Relaxed structures: GaAlO3

Biaxial strain was applied to GaAlO3 in the (001) plane. Positive strain is tensile. Indices refer to the conventional cell of the ordered crystal (Cm). The atoms and the rest of the lattice relaxed, so that the only stress is the imposed one.

GaAlO3 (Cm), relaxed in PBEsol (VASP):
{"group": "Cm", "cell": {"a": 12.038, "b": 2.984, "c": 5.738, "beta": 103.92}, "sites": [["Al", "2a", 0.1578, 0.5, 0.316], ["Al", "2a", 0.4117, 0.5, 0.2075], ["Ga", "2a", 0.094, 0, 0.7996], ["Ga", "2a", 0.3414, 0, 0.6842], ["O", "2a", 0.0043, 0.5, 0.7403], ["O", "2a", 0.1624, 0, 0.1189], ["O", "2a", 0.1716, 0, 0.5544], ["O", "2a", 0.325, 0.5, 0.4251], ["O", "2a", 0.3363, 0.5, 0.8997], ["O", "2a", 0.4952, 0, 0.2544]]}

GaAlO3 (Cm), -2% biaxial strain in the (001) plane, relaxed in PBEsol (VASP):
10
Lattice="0.7032 -2.8381 0 -1.3308 -0.33 -5.6479 5.3742 2.8386 0.0197" pbc="T T T"
O 2.942 -0.777 -5.051
Ga 0.074 0.018 -4.549
O -0.567 -1.647 -4.212
Ga 3.011 0.747 -3.836
O 1.211 0.3 -3.103
O 3.522 -0.633 -2.408
Al 1.728 -1.078 -1.791
O 5.319 1.319 -1.385
Al 4.744 -0.33 -1.121
O 1.75 0.434 -0.684

GaAlO3 (Cm), -1% biaxial strain in the (001) plane, relaxed in PBEsol (VASP):
10
Lattice="0.7104 -2.867 -0.0001 -1.3332 -0.3307 -5.6063 5.4291 2.8676 0.008" pbc="T T T"
O 3.017 -0.774 -5.032
Ga 0.049 0.012 -4.499
O -0.575 -1.664 -4.162
Ga 3.042 0.754 -3.824
O 1.239 0.307 -3.095
O 3.555 -0.64 -2.387
Al 1.756 -1.086 -1.775
O 5.384 1.335 -1.404
Al 4.821 -0.326 -1.141
O 1.743 0.432 -0.672

GaAlO3 (Cm), +1% biaxial strain in the (001) plane, relaxed in PBEsol (VASP):
10
Lattice="0.7247 -2.9249 -0.0001 -1.3478 -0.3343 -5.5368 5.5388 2.9255 -0.0055" pbc="T T T"
O 3.147 -0.772 -4.988
Ga 0.01 0.002 -4.413
O -0.59 -1.699 -4.091
Ga 3.106 0.77 -3.796
O 1.285 0.319 -3.082
O 3.621 -0.655 -2.348
Al 1.801 -1.106 -1.747
O 5.505 1.365 -1.425
Al 4.96 -0.322 -1.166
O 1.735 0.43 -0.655

GaAlO3 (Cm), +2% biaxial strain in the (001) plane, relaxed in PBEsol (VASP):
10
Lattice="0.7319 -2.9539 -0.0001 -1.3591 -0.3371 -5.5073 5.5936 2.9545 -0.0077" pbc="T T T"
O 3.206 -0.773 -4.964
Ga -0.008 -0.002 -4.376
O -0.598 -1.716 -4.065
Ga 3.138 0.778 -3.78
O 1.305 0.323 -3.076
O 3.654 -0.662 -2.329
Al 1.82 -1.117 -1.736
O 5.561 1.379 -1.428
Al 5.023 -0.322 -1.173
O 1.732 0.429 -0.649

GaAlO3 (Cm), +2% biaxial strain in the (001) plane, other dimensions held, relaxed in PBEsol (VASP):
10
Lattice="0.7319 -2.9539 0.0001 -1.367 -0.3388 -5.5698 5.5936 2.9545 0.001" pbc="T T T"
O 3.205 -0.773 -5.01
Ga -0.003 -0.001 -4.433
O -0.595 -1.715 -4.112
Ga 3.139 0.778 -3.813
O 1.3 0.322 -3.109
O 3.651 -0.662 -2.348
Al 1.811 -1.119 -1.755
O 5.55 1.376 -1.434
Al 5.013 -0.325 -1.171
O 1.722 0.427 -0.658
